Relaxed structures: LiAg

A uniaxial stress strained LiAg along [110]. Positive strain is tensile. The atoms and the rest of the lattice relaxed, so that the only stress is the imposed one.

LiAg (Pm-3m), -2% uniaxial strain along [110], relaxed in PBEsol (VASP):
{"group": "Cmmm", "cell": {"a": 4.309, "b": 4.359, "c": 3.19}, "sites": [["Ag", "2a", 0, 0, 0], ["Li", "2c", 0, 0.5, 0.5]]}

LiAg (Pm-3m), -1% uniaxial strain along [110], relaxed in PBEsol (VASP):
{"group": "Cmmm", "cell": {"a": 4.353, "b": 4.379, "c": 3.145}, "sites": [["Ag", "2a", 0, 0, 0], ["Li", "2c", 0, 0.5, 0.5]]}

LiAg (Pm-3m), +1% uniaxial strain along [110], relaxed in PBEsol (VASP):
{"group": "Cmmm", "cell": {"a": 4.408, "b": 4.441, "c": 3.082}, "sites": [["Ag", "2a", 0, 0, 0], ["Li", "2c", 0, 0.5, 0.5]]}

LiAg (Pm-3m), +2% uniaxial strain along [110], relaxed in PBEsol (VASP):
{"group": "Cmmm", "cell": {"a": 4.419, "b": 4.485, "c": 3.054}, "sites": [["Ag", "2a", 0, 0, 0], ["Li", "2c", 0, 0.5, 0.5]]}

LiAg (Pm-3m), +2% uniaxial strain along [110], other dimensions held, relaxed in PBEsol (VASP):
{"group": "Cmmm", "cell": {"a": 4.397, "b": 4.485, "c": 3.109}, "sites": [["Ag", "2a", 0, 0, 0], ["Li", "2c", 0, 0.5, 0.5]]}
